Crystal record: Ta8Si7C (Fm-3m)

Ta8Si7C was derived from TaC (Fm-3m) by replacing 87.5% of the C by Si in an ordered pattern.

VASP relaxed the cell in PBE, with PBE PAW potentials (C, Si, Ta_pv), a 520 eV cutoff, Gaussian smearing of 0.1 eV. A copy was also relaxed with the machine-learned potential PET-OMat-S.

Computing times, on virtual CPUs of a shared server
Method | k-points | One run
PBE (VASP) | 6×6×6 | 2.3 min on 2 CPUs
PET-OMat-S | n/a | under 1 s on 1 CPU
One run is the wall time to compute the 16-atom cell from scratch, at fixed geometry with those k-points, plus any analysis of its bands, orbitals and charges, which differs between methods.

The density of states is a broadened average over interpolated bands, and can be 20% or more from the value at the Fermi level itself. The formation energy's elemental references include diamond-cubic C.

Formation energy (eV/atom): PBE gives −0.084, PET-OMat-S gives −0.083
Volume per atom (Å³): PBE gives 16.50, PET-OMat-S gives 16.50
Bulk modulus (GPa): PET-OMat-S gives 167
Density of states within 0.4 eV of E_F (states/eV per atom): PBE gives 0.49

It has no band gap in PBE, and the states at the Fermi level are mainly Ta d.

At 0 K, PET-OMat-S finds it unstable, with imaginary vibration at the zone centre (down to 35i cm⁻¹). Its PBE energy of mixing from TaC and TaSi in the Fm-3m structure is +30 meV/atom.

The crystal is cubic (Fm-3m). Its primitive cell in POSCAR format:
Ta8Si7C
1.0
5.8796 2.0788 3.6005
5.8796 -4.1575 0
5.8796 2.0788 -3.6005
Si C Ta
7 1 8
Direct
0.25 0.25 0.25
0.25 0.25 0.75
0.25 0.75 0.25
0.25 0.75 0.75
0.75 0.25 0.25
0.75 0.25 0.75
0.75 0.75 0.25
0.75 0.75 0.75
0 0 0
0.9696 0.9696 0.5304
0.9696 0.5304 0.9696
0.9696 0.5304 0.5304
0.5304 0.9696 0.9696
0.5304 0.9696 0.5304
0.5304 0.5304 0.9696
0.5 0.5 0.5